Monoclinic Cu2CdGeS3Te from first principles

The starting structure is a calculated one from the Open Quantum Materials Database.

Method
We optimised the atoms and lattice with plane-wave HSE06 in our DFT code, keeping the symmetry. We then ran G0W0@r2SCAN (VASP) on the result. For comparison we relaxed it with r2SCAN (our DFT code).

Computing times, on virtual CPUs of a shared AMD EPYC server
Method | k-points | One run
HSE06 (our DFT code) | 5×5×5 | 78 s on 4 CPUs
r2SCAN (our DFT code) | 5×5×5 | 2 min on 1 CPU
r2SCAN-L (VASP) | 5×5×5 | not given
r2SCAN+SOC (our DFT code) | 5×5×5 | 2.3 min on 2 CPUs
HISS+SOC (our DFT code) | 3×3×3 | 5.7 min on 2 CPUs
G0W0@r2SCAN (VASP) | 4×4×3 | not given
One run is the wall time to compute the 8-atom cell from scratch, at fixed geometry with those k-points, plus any analysis of its bands, orbitals and charges, which differs between methods.

The G0W0@r2SCAN gap is rough, as its basis and k-mesh aren't fully converged. Spin-orbit coupling is left out of the properties listed below, though the crystal holds Te. The formation energy's elemental references include the S8 molecule.

Structure
The crystal is monoclinic (Cm). Its primitive cell in POSCAR format:
Cu2CdGeS3Te
1.0
4.0434 -4.0014 -0.0034
4.0434 4.0014 -0.0034
-3.9084 0 5.4637
S Cu Ge Cd Te
3 2 1 1 1
Direct
0.8768 0.8768 0.7265
0.0748 0.6279 0.213
0.6279 0.0748 0.213
0.7774 0.2238 0.9998
0.2238 0.7774 0.9998
0.9673 0.9673 0.4669
0.4893 0.4893 0.4584
0.3553 0.3553 0.7572

Properties
Band gap (eV): HSE06 gives 1.26, G0W0@r2SCAN gives 0.97, r2SCAN gives 0.50
Formation energy (eV/atom): HSE06 gives −0.453, r2SCAN gives −0.431
Volume per atom (Å³): HSE06 gives 22.09, r2SCAN gives 21.77
Harmonic-mean electron mass (m_e): r2SCAN gives 0.109

In HSE06 the gap is direct. The hybrid HISS+SOC in our DFT code disagrees on the band gap, giving 1.67 eV. WC in the program GPAW disagrees on the band gap, giving 0.15 eV.

Stability
At 0 K, PBEsol in our DFT code finds no imaginary vibration at the zone centre.